Relaxed structures: Bi2O3

Biaxial strain was applied to Bi2O3 in the (001) plane. Positive strain is tensile. The atoms and the rest of the lattice relaxed, so that the only stress is the imposed one.

Bi2O3 (Pccn), relaxed in r2SCAN (VASP):
{"group": "Pccn", "cell": {"a": 5.086, "b": 12.692, "c": 5.604}, "sites": [["Bi", "8e", 0.0399, 0.1261, 0.8177], ["O", "4c", 0.25, 0.25, 0.0122], ["O", "8e", 0.1222, 0.0577, 0.1682]]}

Bi2O3 (Pccn), -1.2% biaxial strain in the (001) plane, relaxed in r2SCAN (VASP):
{"group": "Pccn", "cell": {"a": 5.024, "b": 12.539, "c": 5.624}, "sites": [["Bi", "8e", 0.0362, 0.1262, 0.8162], ["O", "4c", 0.25, 0.25, 0.0126], ["O", "8e", 0.1196, 0.0579, 0.1685]]}

Bi2O3 (Pccn), -1.2% biaxial strain in the (001) plane, relaxed in PBEsol (VASP):
{"group": "Pccn", "cell": {"a": 4.875, "b": 12.485, "c": 5.622}, "sites": [["Bi", "8e", 0.0313, 0.1261, 0.8167], ["O", "4c", 0.25, 0.25, 0.0202], ["O", "8e", 0.1043, 0.0596, 0.1768]]}

Bi2O3 (Pccn), -2.4% biaxial strain in the (001) plane, relaxed in r2SCAN (VASP):
{"group": "Pccn", "cell": {"a": 4.963, "b": 12.387, "c": 5.65}, "sites": [["Bi", "8e", 0.0327, 0.1263, 0.8148], ["O", "4c", 0.25, 0.25, 0.0128], ["O", "8e", 0.1165, 0.0583, 0.1689]]}

Bi2O3 (Pccn), -2.4% biaxial strain in the (001) plane, relaxed in PBEsol (VASP):
{"group": "Pccn", "cell": {"a": 4.816, "b": 12.334, "c": 5.653}, "sites": [["Bi", "8e", 0.0279, 0.1262, 0.8153], ["O", "4c", 0.25, 0.25, 0.0201], ["O", "8e", 0.1001, 0.0602, 0.1773]]}

Bi2O3 (Pccn), -3.6% biaxial strain in the (001) plane, relaxed in r2SCAN (VASP):
{"group": "Pccn", "cell": {"a": 4.902, "b": 12.234, "c": 5.681}, "sites": [["Bi", "8e", 0.0293, 0.1264, 0.8132], ["O", "4c", 0.25, 0.25, 0.0126], ["O", "8e", 0.1129, 0.0588, 0.1694]]}

Bi2O3 (Pccn), -3.6% biaxial strain in the (001) plane, relaxed in PBEsol (VASP):
{"group": "Pccn", "cell": {"a": 4.757, "b": 12.182, "c": 5.691}, "sites": [["Bi", "8e", 0.0247, 0.1263, 0.8139], ["O", "4c", 0.25, 0.25, 0.0198], ["O", "8e", 0.095, 0.061, 0.1781]]}

Bi2O3 (Pccn), -3.6% biaxial strain in the (001) plane, other dimensions held, relaxed in r2SCAN (VASP):
{"group": "Pccn", "cell": {"a": 4.902, "b": 12.234, "c": 5.604}, "sites": [["Bi", "8e", 0.0282, 0.1265, 0.8121], ["O", "4c", 0.25, 0.25, 0.0139], ["O", "8e", 0.1095, 0.0595, 0.174]]}

Bi2O3 (Pccn), -3.6% biaxial strain in the (001) plane, other dimensions held, relaxed in PBEsol (VASP):
{"group": "Pccn", "cell": {"a": 4.757, "b": 12.182, "c": 5.594}, "sites": [["Bi", "8e", 0.023, 0.1264, 0.8125], ["O", "4c", 0.25, 0.25, 0.0214], ["O", "8e", 0.0919, 0.0615, 0.1838]]}
